Relaxed structures: CdCuO2

The amount of Fe in CdCuO2 was varied, by putting it in place of one Cu atom (site 2 of 2) in cells of 32 and 16 atoms. In each cell the atoms and the lattice relaxed.

CdCuO2 (P3m1), spin-polarized, relaxed in PBEsol (Quantum ESPRESSO):
{"group": "P3m1", "cell": {"a": 3.334, "c": 11.193}, "sites": [["Cd", "1a", 0, 0, 0.7732], ["Cd", "1c", "2/3", "1/3", 0.4929], ["Cu", "1a", 0, 0, 0.2347], ["Cu", "1c", "2/3", "1/3", 0.0132], ["O", "1a", 0, 0, 0.4051], ["O", "1a", 0, 0, 0.9694], ["O", "1c", "2/3", "1/3", 0.1872], ["O", "1c", "2/3", "1/3", 0.6847]]}

Fe substituting for Cu (site 2 of 2) in CdCuO2 (P3m1), 12.5% Fe, spin-polarized, relaxed in PBEsol (Quantum ESPRESSO):
{"group": "P3m1", "cell": {"a": 6.695, "c": 11.183}, "sites": [["Cd", "1a", 0, 0, 0.4814], ["Cd", "1c", "2/3", "1/3", 0.7723], ["Cd", "3d", 0.0034, 0.5017, 0.4953], ["Cd", "3d", 0.1637, 0.3275, 0.7706], ["Cu", "1c", "2/3", "1/3", 0.2432], ["Cu", "3d", 0.1805, 0.361, 0.2333], ["Cu", "3d", 0.5034, 0.0067, 0.0158], ["Fe", "1a", 0, 0, 0.0198], ["O", "1a", 0, 0, 0.1821], ["O", "1a", 0, 0, 0.6762], ["O", "1c", "2/3", "1/3", 0.4129], ["O", "1c", "2/3", "1/3", 0.9674], ["O", "3d", 0.0015, 0.5008, 0.6872], ["O", "3d", 0.1582, 0.3164, 0.9682], ["O", "3d", 0.1697, 0.3395, 0.4039], ["O", "3d", 0.5043, 0.0087, 0.1883]]}

Fe substituting for Cu (site 2 of 2) in CdCuO2 (P3m1), 25% Fe, spin-polarized, relaxed in PBEsol (Quantum ESPRESSO):
16
Lattice="3.3525 0 0 -1.6763 2.9034 0 0 0 22.3942" pbc="T T T"
Fe 1.676 0.968 0.25
O 1.676 0.968 2.071
Cu 0 0 2.679
O 0 0 4.588
Cd 1.676 0.968 5.551
O 1.676 0.968 7.704
Cd 0 0 8.672
O 0 0 10.872
Cu 1.676 0.968 11.338
O 1.676 0.968 13.291
Cu 0 0 13.789
O 0 0 15.719
Cd 1.676 0.968 16.65
O 1.676 0.968 18.835
Cd 0 0 19.762
O 0 0 22.024
